Relaxed structures: Li4GeCO6

In Li4GeCO6 at 16 GPa, every Ge atom was replaced by Zr, Sn or Hf. Each began in the structure of Li4GeCO6, and the atoms and the lattice relaxed at 16 GPa within its symmetry.

Li4GeCO6 (C2), at 16 GPa, relaxed in AM05 (VASP):
{"group": "C2", "cell": {"a": 8.985, "b": 5.179, "c": 5.227, "beta": 123.99}, "sites": [["C", "2b", 0, 0.0873, 0.5], ["Ge", "2a", 0, 0.9322, 0], ["Li", "4c", 0.1523, 0.5682, 0.8314], ["Li", "4c", 0.1737, 0.4208, 0.3416], ["O", "2a", 0, 0.5947, 0], ["O", "2b", 0, 0.3303, 0.5], ["O", "4c", 0.1151, 0.9562, 0.7479], ["O", "4c", 0.1908, 0.0826, 0.296]]}

Li4GeCO6 (C2), at 16 GPa, relaxed in r2SCAN+SOC (our DFT code):
{"group": "C2", "cell": {"a": 8.972, "b": 5.138, "c": 5.219, "beta": 124.55}, "sites": [["C", "2b", 0, 0.0871, 0.5], ["Ge", "2a", 0, 0.9311, 0], ["Li", "4c", 0.1537, 0.5696, 0.832], ["Li", "4c", 0.1726, 0.4201, 0.342], ["O", "2a", 0, 0.5975, 0], ["O", "2b", 0, 0.3306, 0.5], ["O", "4c", 0.1159, 0.9559, 0.7486], ["O", "4c", 0.1886, 0.0812, 0.2934]]}

Li4ZrCO6 (C2), at 16 GPa, relaxed in r2SCAN (our DFT code) (doubtful):
{"group": "C2", "cell": {"a": 9.07, "b": 5.379, "c": 5.36, "beta": 124.44}, "sites": [["C", "2b", 0, 0.0911, 0.5], ["Li", "4c", 0.1386, 0.5609, 0.8074], ["Li", "4c", 0.1822, 0.4208, 0.3345], ["O", "2a", 0, 0.572, 0], ["O", "2b", 0, 0.3221, 0.5], ["O", "4c", 0.1149, 0.9647, 0.7419], ["O", "4c", 0.2104, 0.0946, 0.3218], ["Zr", "2a", 0, 0.9327, 0]]}

Li4ZrCO6 (C2), at 16 GPa, relaxed in PBEsol (our DFT code):
{"group": "C2", "cell": {"a": 9.012, "b": 5.383, "c": 5.335, "beta": 124.33}, "sites": [["C", "2b", 0, 0.091, 0.5], ["Li", "4c", 0.1389, 0.5611, 0.8092], ["Li", "4c", 0.1814, 0.4203, 0.3347], ["O", "2a", 0, 0.5727, 0], ["O", "2b", 0, 0.3227, 0.5], ["O", "4c", 0.1158, 0.9641, 0.7434], ["O", "4c", 0.2103, 0.0951, 0.3225], ["Zr", "2a", 0, 0.9324, 0]]}

Li4ZrCO6 (C2), at 16 GPa, relaxed in AM05 (VASP):
{"group": "C2", "cell": {"a": 9.055, "b": 5.401, "c": 5.354, "beta": 124.1}, "sites": [["C", "2b", 0, 0.0907, 0.5], ["Li", "4c", 0.139, 0.5607, 0.8093], ["Li", "4c", 0.1811, 0.4206, 0.3354], ["O", "2a", 0, 0.5741, 0], ["O", "2b", 0, 0.3226, 0.5], ["O", "4c", 0.1147, 0.9642, 0.7424], ["O", "4c", 0.2091, 0.0944, 0.3201], ["Zr", "2a", 0, 0.9327, 0]]}

Li4ZrCO6 (C2), at 16 GPa, relaxed in r2SCAN+SOC (our DFT code):
{"group": "C2", "cell": {"a": 9.071, "b": 5.377, "c": 5.36, "beta": 124.43}, "sites": [["C", "2b", 0, 0.0911, 0.5], ["Li", "4c", 0.1386, 0.561, 0.8073], ["Li", "4c", 0.1822, 0.4209, 0.3345], ["O", "2a", 0, 0.5719, 0], ["O", "2b", 0, 0.3222, 0.5], ["O", "4c", 0.1148, 0.9647, 0.7419], ["O", "4c", 0.2104, 0.0945, 0.3218], ["Zr", "2a", 0, 0.9327, 0]]}

Li4SnCO6 (C2), at 16 GPa, relaxed in PBEsol (our DFT code):
{"group": "C2", "cell": {"a": 9.115, "b": 5.247, "c": 5.343, "beta": 123.52}, "sites": [["C", "2b", 0, 0.0924, 0.5], ["Li", "4c", 0.1412, 0.5611, 0.8147], ["Li", "4c", 0.1829, 0.4231, 0.3362], ["O", "2a", 0, 0.5689, 0], ["O", "2b", 0, 0.3295, 0.5], ["O", "4c", 0.1149, 0.9624, 0.7392], ["O", "4c", 0.2093, 0.0895, 0.317], ["Sn", "2a", 0, 0.9368, 0]]}

Li4SnCO6 (C2), at 16 GPa, relaxed in AM05 (VASP):
{"group": "C2", "cell": {"a": 9.159, "b": 5.259, "c": 5.363, "beta": 123.21}, "sites": [["C", "2b", 0, 0.0918, 0.5], ["Li", "4c", 0.141, 0.5608, 0.8142], ["Li", "4c", 0.1827, 0.4239, 0.3372], ["O", "2a", 0, 0.5701, 0], ["O", "2b", 0, 0.3293, 0.5], ["O", "4c", 0.1136, 0.9621, 0.738], ["O", "4c", 0.2079, 0.0886, 0.3142], ["Sn", "2a", 0, 0.938, 0]]}

Li4SnCO6 (C2), at 16 GPa, relaxed in r2SCAN+SOC (our DFT code):
{"group": "C2", "cell": {"a": 9.136, "b": 5.254, "c": 5.352, "beta": 123.65}, "sites": [["C", "2b", 0, 0.092, 0.5], ["Li", "4c", 0.1409, 0.5617, 0.8128], ["Li", "4c", 0.183, 0.423, 0.336], ["O", "2a", 0, 0.5706, 0], ["O", "2b", 0, 0.3278, 0.5], ["O", "4c", 0.1136, 0.9625, 0.7391], ["O", "4c", 0.2088, 0.0891, 0.3164], ["Sn", "2a", 0, 0.937, 0]]}

Li4HfCO6 (C2), at 16 GPa, relaxed in PBEsol (our DFT code):
{"group": "C2", "cell": {"a": 8.981, "b": 5.377, "c": 5.313, "beta": 124.0}, "sites": [["C", "2b", 0, 0.0909, 0.5], ["Hf", "2a", 0, 0.9327, 0], ["Li", "4c", 0.1389, 0.5611, 0.8092], ["Li", "4c", 0.1805, 0.4203, 0.3352], ["O", "2a", 0, 0.5746, 0], ["O", "2b", 0, 0.3225, 0.5], ["O", "4c", 0.1144, 0.9634, 0.744], ["O", "4c", 0.2096, 0.0948, 0.3214]]}

Li4HfCO6 (C2), at 16 GPa, relaxed in AM05 (VASP):
{"group": "C2", "cell": {"a": 9.018, "b": 5.383, "c": 5.324, "beta": 123.62}, "sites": [["C", "2b", 0, 0.0903, 0.5], ["Hf", "2a", 0, 0.9335, 0], ["Li", "4c", 0.1391, 0.561, 0.8092], ["Li", "4c", 0.1801, 0.421, 0.3361], ["O", "2a", 0, 0.5765, 0], ["O", "2b", 0, 0.3226, 0.5], ["O", "4c", 0.1127, 0.9629, 0.7432], ["O", "4c", 0.2078, 0.0937, 0.3183]]}

Li4HfCO6 (C2), at 16 GPa, relaxed in r2SCAN+SOC (our DFT code):
{"group": "C2", "cell": {"a": 9.033, "b": 5.367, "c": 5.333, "beta": 124.05}, "sites": [["C", "2b", 0, 0.0909, 0.5], ["Hf", "2a", 0, 0.933, 0], ["Li", "4c", 0.1388, 0.5611, 0.8079], ["Li", "4c", 0.181, 0.4208, 0.3354], ["O", "2a", 0, 0.5743, 0], ["O", "2b", 0, 0.3221, 0.5], ["O", "4c", 0.1132, 0.9638, 0.7426], ["O", "4c", 0.2093, 0.0941, 0.3201]]}
